Relaxed structures: GaAlPSb

In GaAlPSb, one P atom in 7 was replaced by As or Se. All runs used one cell of 28 atoms, in which the atoms and the lattice relaxed.

As substituting for P in GaAlPSb (R3m), 1 in 7, relaxed in PBEsol (VASP):
{"group": "R3", "cell": {"a": 10.886, "c": 20.254}, "sites": [["Al", "3a", 0, 0, 0.2813], ["Al", "9b", 0.0481, 0.8101, 0.9443], ["Al", "9b", 0.1433, 0.4293, 0.2767], ["As", "3a", 0, 0, 0.1606], ["Ga", "3a", 0, 0, 0.793], ["Ga", "9b", 0.0468, 0.8084, 0.4594], ["Ga", "9b", 0.1376, 0.4217, 0.792], ["P", "9b", 0.0467, 0.8103, 0.8275], ["P", "9b", 0.1431, 0.4304, 0.16], ["Sb", "3a", 0, 0, 0.6622], ["Sb", "9b", 0.0485, 0.8083, 0.3293], ["Sb", "9b", 0.1423, 0.4274, 0.6617]]}

Se substituting for P in GaAlPSb (R3m), 1 in 7, relaxed in PBEsol (VASP):
{"group": "R3", "cell": {"a": 10.995, "c": 20.086}, "sites": [["Al", "3a", 0, 0, 0.5665], ["Al", "9b", 0.0479, 0.8095, 0.2306], ["Al", "9b", 0.1429, 0.4306, 0.5633], ["Ga", "3a", 0, 0, 0.0799], ["Ga", "9b", 0.045, 0.8082, 0.7453], ["Ga", "9b", 0.1269, 0.4077, 0.0782], ["P", "9b", 0.0434, 0.8094, 0.113], ["P", "9b", 0.1435, 0.4334, 0.4457], ["Sb", "3a", 0, 0, 0.9482], ["Sb", "9b", 0.0492, 0.8091, 0.6135], ["Sb", "9b", 0.143, 0.4286, 0.9473], ["Se", "3a", 0, 0, 0.4444]]}
